Relaxed structures: Cu2GeSe3

Films of Cu2GeSe3 with (100) faces were cut to different thicknesses. Each has the bulk's composition, and bare surfaces. Indices refer to the conventional cell of the ordered crystal (Imm2). The in-plane lattice was held at the bulk's, and all atoms relaxed.

The (100) surface of Cu2GeSe3 (Imm2), 4.0 Å film, relaxed in r2SCAN (VASP):
12
Lattice="11.7281 0 0 0 5.5396 0 0 0 14.9857" pbc="T T F"
Se 1.992 3.008 6.225
Se 9.737 3.008 6.225
Se 5.864 2.93 6.537
Ge 0 3.912 7.005
Cu 3.847 3.991 7.247
Cu 7.881 3.991 7.247
Cu 2.017 1.221 7.739
Cu 9.711 1.221 7.739
Ge 5.864 1.142 7.98
Se 0 0.16 8.449
Se 3.872 0.238 8.761
Se 7.856 0.238 8.761

The (100) surface of Cu2GeSe3 (Imm2), 4.0 Å film, relaxed in PBEsol (GPAW):
12
Lattice="11.6804 0 0 0 5.4931 0 0 0 14.9857" pbc="T T F"
Se 2.012 2.978 6.206
Se 9.668 2.978 6.206
Se 5.84 2.917 6.528
Ge 0 3.868 6.997
Cu 3.84 3.962 7.256
Cu 7.841 3.962 7.256
Cu 2.001 1.216 7.73
Cu 9.68 1.216 7.73
Ge 5.84 1.121 7.989
Se 0 0.17 8.458
Se 3.828 0.232 8.78
Se 7.852 0.232 8.78

The (100) surface of Cu2GeSe3 (Imm2), 6.0 Å film, relaxed in r2SCAN (VASP):
18
Lattice="11.7281 0 0 0 5.5396 0 0 0 16.9714" pbc="T T F"
Se 1.993 2.807 6.243
Se 9.735 2.807 6.243
Se 5.864 2.799 6.467
Ge 0 3.611 7.142
Cu 3.87 3.931 7.088
Cu 7.858 3.931 7.088
Se 0 0.118 8.486
Se 3.827 0.263 8.486
Se 7.901 0.263 8.486
Ge 5.864 1.564 8.486
Cu 2.025 1.961 8.486
Cu 9.703 1.961 8.486
Ge 0 3.611 9.829
Cu 3.87 3.931 9.883
Cu 7.858 3.931 9.883
Se 5.864 2.799 10.504
Se 1.993 2.807 10.728
Se 9.735 2.807 10.728

The (100) surface of Cu2GeSe3 (Imm2), 6.0 Å film, relaxed in PBEsol (GPAW):
18
Lattice="11.6804 0 0 0 5.4931 0 0 0 16.9714" pbc="T T F"
Se 1.993 2.783 6.241
Se 9.688 2.783 6.241
Se 5.84 2.765 6.456
Cu 3.859 3.865 7.114
Cu 7.821 3.865 7.114
Ge 0 3.621 7.155
Se 0 0.22 8.486
Se 3.784 0.253 8.486
Se 7.896 0.253 8.486
Ge 5.84 1.535 8.486
Cu 1.989 1.947 8.486
Cu 9.692 1.947 8.486
Ge 0 3.621 9.817
Cu 3.859 3.865 9.858
Cu 7.821 3.865 9.858
Se 5.84 2.765 10.516
Se 1.993 2.783 10.73
Se 9.688 2.783 10.73

The (100) surface of Cu2GeSe3 (Imm2), 7.9 Å film, relaxed in r2SCAN (VASP):
24
Lattice="11.7281 0 0 0 5.5396 0 0 0 18.9571" pbc="T T F"
Se 1.954 2.794 6.213
Se 9.774 2.794 6.213
Se 5.864 2.824 6.384
Cu 3.843 3.87 7.066
Cu 7.885 3.87 7.066
Ge 0 3.465 7.29
Ge 5.864 1.468 8.276
Cu 1.878 1.788 8.387
Cu 9.85 1.788 8.387
Se 3.836 0.194 8.481
Se 7.892 0.194 8.481
Se 0 0.011 8.571
Se 5.864 2.78 10.386
Se 2.028 2.964 10.476
Se 9.701 2.964 10.476
Cu 3.986 4.558 10.57
Cu 7.742 4.558 10.57
Ge 0 4.238 10.681
Ge 5.864 0.696 11.667
Cu 2.021 1.1 11.891
Cu 9.707 1.1 11.891
Se 0 0.054 12.573
Se 3.91 0.025 12.744
Se 7.818 0.025 12.744

The (100) surface of Cu2GeSe3 (Imm2), 7.9 Å film, relaxed in PBEsol (GPAW):
24
Lattice="11.6804 0 0 0 5.4931 0 0 0 18.9571" pbc="T T F"
Se 1.953 2.758 6.228
Se 9.727 2.758 6.228
Se 5.84 2.831 6.362
Cu 3.826 3.828 7.094
Cu 7.855 3.828 7.094
Ge 0 3.408 7.37
Ge 5.84 1.481 8.271
Cu 1.866 1.751 8.398
Cu 9.814 1.751 8.398
Se 3.802 0.198 8.494
Se 7.879 0.198 8.494
Se 0 0.06 8.586
Se 5.84 2.806 10.371
Se 2.038 2.944 10.463
Se 9.642 2.944 10.463
Cu 3.974 4.498 10.559
Cu 7.707 4.498 10.559
Ge 0 4.228 10.686
Ge 5.84 0.662 11.587
Cu 2.015 1.081 11.863
Cu 9.666 1.081 11.863
Se 0 0.085 12.596
Se 3.887 0.012 12.729
Se 7.793 0.012 12.729
